Relaxed structures: MgZnSi2O6

A uniaxial stress strained MgZnSi2O6 along [11-20]. Positive strain is tensile. The atoms and the rest of the lattice relaxed, so that the only stress is the imposed one.

MgZnSi2O6 (R3), -1.2% uniaxial strain along [11-20], relaxed in PBEsol:
10
Lattice="2.354 -1.3893 4.5829 0.0072 2.7424 4.5685 -2.3393 -1.3891 4.5755" pbc="T T T"
Si 0.001 0 2.178
Mg 0.003 -0.021 4.939
O -0.825 -1.582 5.887
O 1.752 0.021 5.895
O -0.897 1.499 5.88
O 0.937 -1.567 7.894
O -1.768 -0.06 7.882
O 0.866 1.578 7.886
Zn 0.022 -0.011 8.664
Si 0.018 -0.036 11.53

MgZnSi2O6 (R3), -2.4% uniaxial strain along [11-20], relaxed in PBEsol:
10
Lattice="2.3329 -1.4077 4.6008 0.0144 2.7427 4.5718 -2.3034 -1.4073 4.5861" pbc="T T T"
Si 0.003 0 2.185
Mg 0.005 -0.043 4.946
O -0.801 -1.611 5.901
O 1.735 0 5.916
O -0.871 1.488 5.887
O 0.933 -1.593 7.918
O -1.73 -0.078 7.893
O 0.865 1.57 7.9
Zn 0.044 -0.021 8.693
Si 0.036 -0.073 11.555

MgZnSi2O6 (R3), -3.6% uniaxial strain along [11-20], relaxed in PBEsol:
10
Lattice="2.3119 -1.4275 4.6198 0.0214 2.7428 4.5757 -2.2674 -1.4265 4.598" pbc="T T T"
Si 0.005 0 2.192
Mg 0.007 -0.066 4.954
O -0.776 -1.641 5.917
O 1.719 -0.023 5.939
O -0.845 1.475 5.895
O 0.928 -1.619 7.943
O -1.693 -0.096 7.906
O 0.864 1.561 7.916
Zn 0.067 -0.034 8.723
Si 0.055 -0.112 11.583

MgZnSi2O6 (R3), -3.6% uniaxial strain along [11-20], other dimensions held, relaxed in PBEsol:
10
Lattice="2.2896 -1.3713 4.5658 0 2.7426 4.5658 -2.2896 -1.3713 4.5658" pbc="T T T"
Si -0.003 0.012 2.174
Mg -0.015 -0.014 4.909
O -0.811 -1.554 5.865
O 1.689 0.039 5.876
O -0.877 1.504 5.867
O 0.894 -1.54 7.869
O -1.731 -0.041 7.869
O 0.832 1.59 7.875
Zn 0.023 0.016 8.679
Si -0.001 -0.012 11.505
